Relaxed structures: In2PSb

In In2PSb, a fraction x of the Sb atoms was replaced by As. Every composition used one cell of 12 atoms with 3 of these sites, and the atoms and the lattice relaxed.

In2PSb (C2/m), relaxed in GAM (VASP):
{"group": "C2/m", "cell": {"a": 6.927, "b": 4.003, "c": 7.998, "beta": 106.7}, "sites": [["In", "4i", 0.2326, 0, 0.1992], ["P", "2b", 0, 0.5, 0], ["Sb", "2c", 0, 0, 0.5]]}

In2PSb (C2/m), relaxed in r2SCAN (our DFT code):
{"group": "C2/m", "cell": {"a": 6.931, "b": 3.997, "c": 7.4, "beta": 108.11}, "sites": [["In", "4i", 0.2385, 0, 0.2155], ["P", "2b", 0, 0.5, 0], ["Sb", "2c", 0, 0, 0.5]]}

In2PSb (C2/m), relaxed in HSE06 (our DFT code):
{"group": "C2/m", "cell": {"a": 6.892, "b": 3.97, "c": 7.428, "beta": 107.93}, "sites": [["In", "4i", 0.2381, 0, 0.2143], ["P", "2b", 0, 0.5, 0], ["Sb", "2c", 0, 0, 0.5]]}

In2PSb (C2/m), relaxed in HISS+SOC (our DFT code):
{"group": "C2/m", "cell": {"a": 6.876, "b": 3.963, "c": 7.36, "beta": 108.02}, "sites": [["In", "4i", 0.2381, 0, 0.2148], ["P", "2b", 0, 0.5, 0], ["Sb", "2c", 0, 0, 0.5]]}

In2PSb (C2/m), relaxed in LDA (CP2K):
{"group": "C2/m", "cell": {"a": 6.815, "b": 3.933, "c": 7.339, "beta": 108.03}, "sites": [["In", "4i", 0.2384, 0, 0.2148], ["P", "2b", 0, 0.5, 0], ["Sb", "2c", 0, 0, 0.5]]}

In6P3Sb2As (C2/m), relaxed in GAM (VASP):
{"group": "C2/m", "cell": {"a": 7.02, "b": 12.262, "c": 7.537, "beta": 108.36}, "sites": [["As", "2c", 0, 0, 0.5], ["In", "4i", 0.2256, 0, 0.2123], ["In", "8j", 0.2485, 0.341, 0.2175], ["P", "2b", 0, 0.5, 0], ["P", "4g", 0, 0.1632, 0], ["Sb", "4h", 0, 0.332, 0.5]]}

In6P3Sb2As (C2/m), relaxed in r2SCAN (our DFT code):
{"group": "C2/m", "cell": {"a": 6.888, "b": 11.98, "c": 7.227, "beta": 108.64}, "sites": [["As", "2c", 0, 0, 0.5], ["In", "4i", 0.2281, 0, 0.2235], ["In", "8j", 0.2487, 0.34, 0.2242], ["P", "2b", 0, 0.5, 0], ["P", "4g", 0, 0.1665, 0], ["Sb", "4h", 0, 0.3326, 0.5]]}

In6P3Sb2As (C2/m), relaxed in HSE06 (our DFT code):
{"group": "C2/m", "cell": {"a": 6.848, "b": 11.928, "c": 7.246, "beta": 108.54}, "sites": [["As", "2c", 0, 0, 0.5], ["In", "4i", 0.2279, 0, 0.2218], ["In", "8j", 0.2485, 0.3399, 0.2233], ["P", "2b", 0, 0.5, 0], ["P", "4g", 0, 0.1668, 0], ["Sb", "4h", 0, 0.3326, 0.5]]}

In6P3Sb2As (C2/m), relaxed in HISS+SOC (our DFT code):
{"group": "C2/m", "cell": {"a": 6.821, "b": 11.916, "c": 7.19, "beta": 108.67}, "sites": [["As", "2c", 0, 0, 0.5], ["In", "4i", 0.2277, 0, 0.2221], ["In", "8j", 0.2493, 0.3404, 0.2237], ["P", "2b", 0, 0.5, 0], ["P", "4g", 0, 0.1662, 0], ["Sb", "4h", 0, 0.3324, 0.5]]}

In6P3Sb2As (C2/m), relaxed in LDA (CP2K):
{"group": "C2/m", "cell": {"a": 6.805, "b": 11.805, "c": 7.13, "beta": 108.57}, "sites": [["As", "2c", 0, 0, 0.5], ["In", "4i", 0.2279, 0, 0.2229], ["In", "8j", 0.2483, 0.3397, 0.2244], ["P", "2b", 0, 0.5, 0], ["P", "4g", 0, 0.1676, 0], ["Sb", "4h", 0, 0.3331, 0.5]]}

In6P3SbAs2 (C2/m), unstable to distortion according to a learned potential, relaxed in GAM (VASP):
{"group": "C2/m", "cell": {"a": 6.994, "b": 12.197, "c": 7.349, "beta": 108.58}, "sites": [["As", "4h", 0, 0.1652, 0.5], ["In", "4i", 0.2378, 0, 0.7699], ["In", "8j", 0.2331, 0.173, 0.2204], ["P", "2a", 0, 0, 0], ["P", "4g", 0, 0.3307, 0], ["Sb", "2d", 0, 0.5, 0.5]]}

In6P3SbAs2 (C2/m), unstable to distortion according to a learned potential, relaxed in r2SCAN (our DFT code):
{"group": "C2/m", "cell": {"a": 6.848, "b": 11.913, "c": 7.064, "beta": 108.9}, "sites": [["As", "4h", 0, 0.1659, 0.5], ["In", "4i", 0.2409, 0, 0.7673], ["In", "8j", 0.2366, 0.1735, 0.231], ["P", "2a", 0, 0, 0], ["P", "4g", 0, 0.3341, 0], ["Sb", "2d", 0, 0.5, 0.5]]}

In6P3SbAs2 (C2/m), unstable to distortion according to a learned potential, relaxed in HSE06 (our DFT code):
{"group": "C2/m", "cell": {"a": 6.812, "b": 11.867, "c": 7.08, "beta": 108.76}, "sites": [["As", "4h", 0, 0.1657, 0.5], ["In", "4i", 0.2407, 0, 0.7679], ["In", "8j", 0.2362, 0.1735, 0.2294], ["P", "2a", 0, 0, 0], ["P", "4g", 0, 0.3343, 0], ["Sb", "2d", 0, 0.5, 0.5]]}

In6P3SbAs2 (C2/m), unstable to distortion according to a learned potential, relaxed in HISS+SOC (our DFT code):
{"group": "C2/m", "cell": {"a": 6.788, "b": 11.848, "c": 7.015, "beta": 108.89}, "sites": [["As", "4h", 0, 0.1655, 0.5], ["In", "4i", 0.2392, 0, 0.767], ["In", "8j", 0.236, 0.1739, 0.23], ["P", "2a", 0, 0, 0], ["P", "4g", 0, 0.3338, 0], ["Sb", "2d", 0, 0.5, 0.5]]}

In2PAs (C2/m), relaxed in PBEsol (our DFT code):
{"group": "C2/m", "cell": {"a": 6.729, "b": 3.901, "c": 6.912, "beta": 108.96}, "sites": [["As", "2c", 0, 0, 0.5], ["In", "4i", 0.2458, 0, 0.2373], ["P", "2b", 0, 0.5, 0]]}

In2PAs (C2/m), relaxed in GAM (VASP):
{"group": "C2/m", "cell": {"a": 6.938, "b": 4.018, "c": 7.2, "beta": 108.7}, "sites": [["As", "2c", 0, 0, 0.5], ["In", "4i", 0.2435, 0, 0.2299], ["P", "2b", 0, 0.5, 0]]}

In2PAs (C2/m), relaxed in r2SCAN (our DFT code):
{"group": "C2/m", "cell": {"a": 6.79, "b": 3.931, "c": 6.929, "beta": 109.01}, "sites": [["As", "2c", 0, 0, 0.5], ["In", "4i", 0.2462, 0, 0.2384], ["P", "2b", 0, 0.5, 0]]}

In2PAs (C2/m), relaxed in HSE06 (our DFT code):
{"group": "C2/m", "cell": {"a": 6.758, "b": 3.92, "c": 6.939, "beta": 109.0}, "sites": [["As", "2c", 0, 0, 0.5], ["In", "4i", 0.246, 0, 0.2373], ["P", "2b", 0, 0.5, 0]]}

In2PAs (C2/m), relaxed in HISS+SOC (our DFT code):
{"group": "C2/m", "cell": {"a": 6.731, "b": 3.902, "c": 6.887, "beta": 109.06}, "sites": [["As", "2c", 0, 0, 0.5], ["In", "4i", 0.2461, 0, 0.2376], ["P", "2b", 0, 0.5, 0]]}
